Relaxed structures: Ba2Ca2SbBiS

In Ba2Ca2SbBiS, a fraction x of the Ba atoms was replaced by Pb. Every composition used one cell of 7 atoms with 2 of these sites, and the atoms and the lattice relaxed.

Ba2Ca2SbBiS (I4mm), relaxed in PBEsol (VASP):
{"group": "I4mm", "cell": {"a": 5.207, "c": 17.9}, "sites": [["Ba", "2a", 0, 0, 0.6532], ["Ba", "2a", 0, 0, 0.9995], ["Bi", "2a", 0, 0, 0.1998], ["Ca", "4b", 0, 0.5, 0.3286], ["S", "2a", 0, 0, 0.8266], ["Sb", "2a", 0, 0, 0.4528]]}

Ba2Ca2SbBiS (I4mm), relaxed in LDA (GPAW):
{"group": "I4mm", "cell": {"a": 5.148, "c": 17.727}, "sites": [["Ba", "2a", 0, 0, 0.6527], ["Ba", "2a", 0, 0, 0.9999], ["Bi", "2a", 0, 0, 0.2004], ["Ca", "4b", 0, 0.5, 0.3287], ["S", "2a", 0, 0, 0.8265], ["Sb", "2a", 0, 0, 0.4523]]}

Ba2Ca2SbBiS (I4mm), relaxed in rSCAN (VASP):
{"group": "I4mm", "cell": {"a": 5.275, "c": 18.179}, "sites": [["Ba", "2a", 0, 0, 0.6533], ["Ba", "2a", 0, 0, 0.9994], ["Bi", "2a", 0, 0, 0.1994], ["Ca", "4b", 0, 0.5, 0.3288], ["S", "2a", 0, 0, 0.8267], ["Sb", "2a", 0, 0, 0.4527]]}

BaPbCa2SbBiS (I4mm), unstable to distortion according to a learned potential, relaxed in PBEsol (VASP):
{"group": "I4mm", "cell": {"a": 5.158, "c": 17.338}, "sites": [["Ba", "2a", 0, 0, 0.6445], ["Bi", "2a", 0, 0, 0.1899], ["Ca", "4b", 0, 0.5, 0.3374], ["Pb", "2a", 0, 0, 0.0103], ["S", "2a", 0, 0, 0.8169], ["Sb", "2a", 0, 0, 0.4527]]}

BaPbCa2SbBiS (I4mm), unstable to distortion according to a learned potential, relaxed in r2SCAN (VASP):
{"group": "I4mm", "cell": {"a": 5.235, "c": 17.61}, "sites": [["Ba", "2a", 0, 0, 0.6435], ["Bi", "2a", 0, 0, 0.1874], ["Ca", "4b", 0, 0.5, 0.3392], ["Pb", "2a", 0, 0, 0.013], ["S", "2a", 0, 0, 0.8155], ["Sb", "2a", 0, 0, 0.4514]]}

BaPbCa2SbBiS (I4mm), unstable to distortion according to a learned potential, relaxed in LDA (GPAW):
{"group": "I4mm", "cell": {"a": 5.099, "c": 17.144}, "sites": [["Ba", "2a", 0, 0, 0.644], ["Bi", "2a", 0, 0, 0.1902], ["Ca", "4b", 0, 0.5, 0.3377], ["Pb", "2a", 0, 0, 0.0102], ["S", "2a", 0, 0, 0.8174], ["Sb", "2a", 0, 0, 0.452]]}

BaPbCa2SbBiS (I4mm), unstable to distortion according to a learned potential, relaxed in rSCAN (VASP):
{"group": "I4mm", "cell": {"a": 5.235, "c": 17.593}, "sites": [["Ba", "2a", 0, 0, 0.644], ["Bi", "2a", 0, 0, 0.1879], ["Ca", "4b", 0, 0.5, 0.3386], ["Pb", "2a", 0, 0, 0.0124], ["S", "2a", 0, 0, 0.8163], ["Sb", "2a", 0, 0, 0.4515]]}

Pb2Ca2SbBiS (I4mm), unstable to distortion according to a learned potential, relaxed in PBEsol (VASP):
{"group": "I4mm", "cell": {"a": 5.034, "c": 17.189}, "sites": [["Bi", "2a", 0, 0, 0.1835], ["Ca", "4b", 0, 0.5, 0.3423], ["Pb", "2a", 0, 0, 0.0065], ["Pb", "2a", 0, 0, 0.6443], ["S", "2a", 0, 0, 0.8104], ["Sb", "2a", 0, 0, 0.4599]]}

Pb2Ca2SbBiS (I4mm), unstable to distortion according to a learned potential, relaxed in r2SCAN (VASP):
{"group": "I4mm", "cell": {"a": 5.107, "c": 17.406}, "sites": [["Bi", "2a", 0, 0, 0.183], ["Ca", "4b", 0, 0.5, 0.3426], ["Pb", "2a", 0, 0, 0.0094], ["Pb", "2a", 0, 0, 0.6434], ["S", "2a", 0, 0, 0.8099], ["Sb", "2a", 0, 0, 0.4584]]}

Pb2Ca2SbBiS (I4mm), unstable to distortion according to a learned potential, relaxed in LDA (GPAW):
{"group": "I4mm", "cell": {"a": 4.951, "c": 17.107}, "sites": [["Bi", "2a", 0, 0, 0.1806], ["Ca", "4b", 0, 0.5, 0.3457], ["Pb", "2a", 0, 0, 0.0056], ["Pb", "2a", 0, 0, 0.6438], ["S", "2a", 0, 0, 0.8071], ["Sb", "2a", 0, 0, 0.4606]]}

Pb2Ca2SbBiS (I4mm), unstable to distortion according to a learned potential, relaxed in rSCAN (VASP):
{"group": "I4mm", "cell": {"a": 5.104, "c": 17.399}, "sites": [["Bi", "2a", 0, 0, 0.1827], ["Ca", "4b", 0, 0.5, 0.3425], ["Pb", "2a", 0, 0, 0.0087], ["Pb", "2a", 0, 0, 0.6441], ["S", "2a", 0, 0, 0.8103], ["Sb", "2a", 0, 0, 0.4584]]}
